Relaxed structures: MgSc4PdCu2

Films of MgSc4PdCu2 with (11-20) faces were cut to different thicknesses. Each has the bulk's composition, and bare surfaces. Indices refer to the conventional cell of the ordered crystal (R-3m). The in-plane lattice was held at the bulk's, and all atoms relaxed.

The (11-20) surface of MgSc4PdCu2 (R-3m), 4.7 Å film, relaxed in r2SCAN:
16
Lattice="8.2068 -0.0041 0 -2.6947 7.6928 0 0 0 15.3301" pbc="T T F"
Mg -1.347 3.846 6.116
Sc 4.007 2.678 6.415
Sc 1.505 5.01 6.415
Sc 6.779 0.746 6.592
Sc -1.267 6.942 6.592
Cu 1.278 1.959 6.843
Cu 4.234 5.73 6.843
Pd 4.103 -0.002 6.924
Pd 2.756 3.844 8.406
Cu 5.582 1.883 8.487
Cu -0.07 5.805 8.487
Sc 0.08 3.096 8.738
Sc 5.432 4.593 8.738
Sc 2.853 1.164 8.915
Sc 2.659 6.525 8.915
Mg 0 0 9.214

The (11-20) surface of MgSc4PdCu2 (R-3m), 4.7 Å film, relaxed in PBEsol:
16
Lattice="8.1389 0.0002 0 -2.6684 7.6176 0 0 0 15.3301" pbc="T T F"
Mg -1.334 3.809 6.139
Sc 3.976 2.661 6.418
Sc 1.495 4.956 6.418
Sc 6.729 0.742 6.587
Sc -1.258 6.876 6.587
Pd 4.069 0 6.925
Cu 1.274 1.943 6.856
Cu 4.196 5.675 6.856
Pd 2.735 3.809 8.406
Cu 5.53 1.866 8.474
Cu -0.06 5.752 8.474
Sc 0.076 3.067 8.743
Sc 5.395 4.551 8.743
Sc 2.829 1.148 8.912
Sc 2.642 6.47 8.912
Mg 0 0 9.191

The (11-20) surface of MgSc4PdCu2 (R-3m), 7.0 Å film, relaxed in r2SCAN:
24
Lattice="8.2068 -0.0041 0 -2.6947 7.6928 0 0 0 17.6603" pbc="T T F"
Mg -1.347 3.846 6.045
Sc 6.687 0.819 6.459
Sc 3.997 2.764 6.547
Sc 1.515 4.924 6.547
Sc -1.175 6.869 6.459
Pd 4.103 -0.002 6.768
Cu 1.212 1.974 6.778
Cu 4.3 5.715 6.778
Mg 0 0 8.83
Sc 2.765 1.023 8.83
Cu 5.655 1.839 8.83
Sc -0.015 3.017 8.83
Pd 2.756 3.844 8.83
Sc 5.527 4.672 8.83
Cu -0.143 5.85 8.83
Sc 2.747 6.665 8.83
Pd 4.103 -0.002 10.892
Cu 1.212 1.974 10.882
Cu 4.3 5.715 10.882
Sc 3.997 2.764 11.113
Sc 1.515 4.924 11.113
Sc 6.687 0.819 11.201
Sc -1.175 6.869 11.201
Mg -1.347 3.846 11.615

The (11-20) surface of MgSc4PdCu2 (R-3m), 7.0 Å film, relaxed in PBEsol:
24
Lattice="8.1389 0.0002 0 -2.6684 7.6176 0 0 0 17.6603" pbc="T T F"
Mg -1.334 3.809 6.073
Sc 6.634 0.811 6.474
Sc -1.163 6.807 6.474
Sc 3.964 2.741 6.572
Sc 1.506 4.877 6.572
Pd 4.069 0 6.789
Cu 1.199 1.957 6.793
Cu 4.271 5.66 6.793
Mg 0 0 8.83
Sc 2.732 1.018 8.83
Cu 5.601 1.817 8.83
Sc -0.026 2.985 8.83
Pd 2.735 3.809 8.83
Sc 5.496 4.632 8.83
Cu -0.131 5.801 8.83
Sc 2.738 6.599 8.83
Pd 4.069 0 10.871
Cu 1.199 1.957 10.867
Cu 4.271 5.66 10.867
Sc 3.964 2.741 11.089
Sc 1.506 4.877 11.089
Sc 6.634 0.811 11.186
Sc -1.163 6.807 11.186
Mg -1.334 3.809 11.587

The (11-20) surface of MgSc4PdCu2 (R-3m), 9.3 Å film, relaxed in r2SCAN:
32
Lattice="8.2068 -0.0041 0 -2.6947 7.6928 0 0 0 19.9904" pbc="T T F"
Mg -1.347 3.846 6.109
Sc 6.662 0.778 6.397
Sc -1.15 6.911 6.397
Sc 3.988 2.705 6.524
Sc 1.524 4.984 6.524
Pd 4.103 -0.002 6.836
Cu 1.253 1.93 6.785
Cu 4.259 5.759 6.785
Pd 2.756 3.844 8.639
Mg 0 0 8.733
Cu 5.709 1.886 8.701
Cu -0.197 5.803 8.701
Sc 0.051 2.979 8.779
Sc 5.461 4.71 8.779
Sc 2.787 0.987 8.932
Sc 2.725 6.702 8.932
Sc 4.073 2.855 11.058
Sc 1.439 4.833 11.058
Sc 6.809 0.864 11.211
Sc -1.296 6.825 11.211
Cu 1.15 1.957 11.29
Mg -1.347 3.846 11.258
Cu 4.362 5.732 11.29
Pd 4.103 -0.002 11.351
Cu 5.606 1.912 13.206
Pd 2.756 3.844 13.154
Cu -0.094 5.776 13.206
Sc 2.872 1.138 13.466
Sc 2.64 6.551 13.466
Sc 0.197 3.064 13.593
Sc 5.315 4.624 13.593
Mg 0 0 13.882

The (11-20) surface of MgSc4PdCu2 (R-3m), 9.3 Å film, relaxed in PBEsol:
32
Lattice="8.1389 0.0002 0 -2.6684 7.6176 0 0 0 19.9904" pbc="T T F"
Mg -1.334 3.809 6.148
Sc 6.612 0.772 6.42
Sc -1.141 6.846 6.42
Sc 3.953 2.686 6.55
Sc 1.517 4.931 6.55
Cu 1.253 1.914 6.814
Cu 4.218 5.704 6.814
Pd 4.069 0 6.869
Mg 0 0 8.738
Cu 5.66 1.864 8.7
Pd 2.735 3.809 8.655
Cu -0.189 5.754 8.7
Sc 0.045 2.951 8.794
Sc 5.426 4.667 8.794
Sc 2.758 0.982 8.947
Sc 2.713 6.635 8.947
Sc 4.047 2.827 11.043
Sc 1.423 4.791 11.043
Sc 6.76 0.858 11.197
Sc -1.289 6.76 11.197
Pd 4.069 0 11.335
Cu 1.145 1.945 11.291
Mg -1.334 3.809 11.252
Cu 4.326 5.672 11.291
Pd 2.735 3.809 13.122
Cu 5.552 1.895 13.177
Cu -0.081 5.723 13.177
Sc 2.851 1.123 13.441
Sc 2.619 6.495 13.441
Sc 0.193 3.037 13.571
Sc 5.277 4.581 13.571
Mg 0 0 13.843

The (11-20) surface of MgSc4PdCu2 (R-3m), 11.7 Å film, relaxed in r2SCAN:
40
Lattice="8.2068 -0.0041 0 -2.6947 7.6928 0 0 0 22.3206" pbc="T T F"
Mg -1.347 3.846 6.044
Sc 6.666 0.784 6.418
Sc -1.154 6.905 6.418
Sc 3.969 2.713 6.493
Sc 1.543 4.976 6.493
Cu 1.265 1.93 6.75
Cu 4.247 5.759 6.75
Pd 4.103 -0.002 6.848
Cu 5.669 1.896 8.717
Sc 0.06 3.006 8.725
Pd 2.756 3.844 8.711
Sc 5.452 4.683 8.725
Cu -0.157 5.793 8.717
Mg 0 0 8.792
Sc 2.8 1.044 8.927
Sc 2.712 6.645 8.927
Pd 4.103 -0.002 11.16
Sc 6.681 0.944 11.16
Cu 1.048 1.884 11.16
Sc 4.036 2.94 11.16
Mg -1.347 3.846 11.16
Sc 1.476 4.748 11.16
Cu 4.464 5.804 11.16
Sc -1.169 6.745 11.16
Sc 2.8 1.044 13.394
Sc 2.712 6.645 13.394
Mg 0 0 13.529
Cu 5.669 1.896 13.604
Sc 0.06 3.006 13.595
Pd 2.756 3.844 13.61
Sc 5.452 4.683 13.595
Cu -0.157 5.793 13.604
Pd 4.103 -0.002 15.473
Cu 1.265 1.93 15.571
Cu 4.247 5.759 15.571
Sc 3.969 2.713 15.827
Sc 1.543 4.976 15.827
Sc 6.666 0.784 15.902
Sc -1.154 6.905 15.902
Mg -1.347 3.846 16.277

The (11-20) surface of MgSc4PdCu2 (R-3m), 11.7 Å film, relaxed in PBEsol:
40
Lattice="8.1389 0.0002 0 -2.6684 7.6176 0 0 0 22.3206" pbc="T T F"
Mg -1.334 3.809 6.093
Sc 6.616 0.778 6.455
Sc 3.937 2.693 6.537
Sc 1.534 4.925 6.537
Sc -1.145 6.839 6.455
Cu 1.262 1.912 6.791
Cu 4.208 5.706 6.791
Pd 4.069 0 6.889
Cu 5.616 1.873 8.732
Pd 2.735 3.809 8.736
Cu -0.146 5.744 8.732
Mg 0 0 8.814
Sc 0.051 2.974 8.751
Sc 5.419 4.644 8.751
Sc 2.77 1.035 8.953
Sc 2.701 6.582 8.953
Pd 4.069 0 11.16
Sc 6.629 0.938 11.16
Cu 1.04 1.866 11.16
Sc 4.009 2.914 11.16
Mg -1.334 3.809 11.16
Sc 1.462 4.703 11.16
Cu 4.431 5.752 11.16
Sc -1.158 6.68 11.16
Sc 2.77 1.035 13.367
Sc 2.701 6.582 13.367
Mg 0 0 13.506
Cu 5.616 1.873 13.589
Sc 0.051 2.974 13.569
Pd 2.735 3.809 13.585
Sc 5.419 4.644 13.569
Cu -0.146 5.744 13.589
Pd 4.069 0 15.432
Cu 1.262 1.912 15.529
Cu 4.208 5.706 15.529
Sc 3.937 2.693 15.783
Sc 1.534 4.925 15.783
Sc 6.616 0.778 15.865
Sc -1.145 6.839 15.865
Mg -1.334 3.809 16.228
